Relaxed structures: SnHfO3

In a sheet of SnHfO3, every Hf atom was replaced by Si, Ti or W. Each began in the structure of SnHfO3, and the atoms and the in-plane lattice relaxed within its symmetry.

A sheet of SnHfO3, relaxed in PBEsol (VASP):
10
Lattice="5.3782 0 0 -2.6891 4.6577 0 0 0 17.4142" pbc="T T F"
Sn 0 0 6.521
O 3.512 0 7.609
O 0.933 1.616 7.609
O -1.756 3.041 7.609
Hf 2.689 1.553 8.707
Hf 0 3.105 8.707
O 1.867 0 9.805
O -0.933 1.616 9.805
O 1.756 3.041 9.805
Sn 0 0 10.893

A sheet of SnSiO3, relaxed in PBEsol (VASP):
10
Lattice="4.7204 0 0 -2.3602 4.088 0 0 0 16.9928" pbc="T T F"
Sn 0 0 6.307
O 2.96 0 7.512
O 0.88 1.524 7.512
O -1.48 2.564 7.512
Si 2.36 1.363 8.496
Si 0 2.725 8.496
O 1.76 0 9.48
O -0.88 1.524 9.48
O 1.48 2.564 9.48
Sn 0 0 10.686

A sheet of SnWO3, relaxed in PBEsol (VASP):
10
Lattice="4.8645 0 0 -2.4322 4.2128 0 0 0 17.3556" pbc="T T F"
Sn 0 0 6.14
O 3.23 0 7.456
O 0.817 1.415 7.456
O -1.615 2.797 7.456
W 2.432 1.404 8.678
W 0 2.809 8.678
O 1.634 0 9.899
O -0.817 1.415 9.899
O 1.615 2.797 9.899
Sn 0 0 11.215

A sheet of SnTiO3, held on the lattice of SnHfO3, relaxed in PBEsol (VASP):
10
Lattice="5.3782 0 0 -2.6891 4.6577 0 0 0 17.4142" pbc="T T F"
Sn 0 0 6.684
O 3.438 0 7.696
O 0.97 1.68 7.696
O -1.719 2.978 7.696
Ti 2.689 1.553 8.707
Ti 0 3.105 8.707
O 1.94 0 9.718
O -0.97 1.68 9.718
O 1.719 2.978 9.718
Sn 0 0 10.73
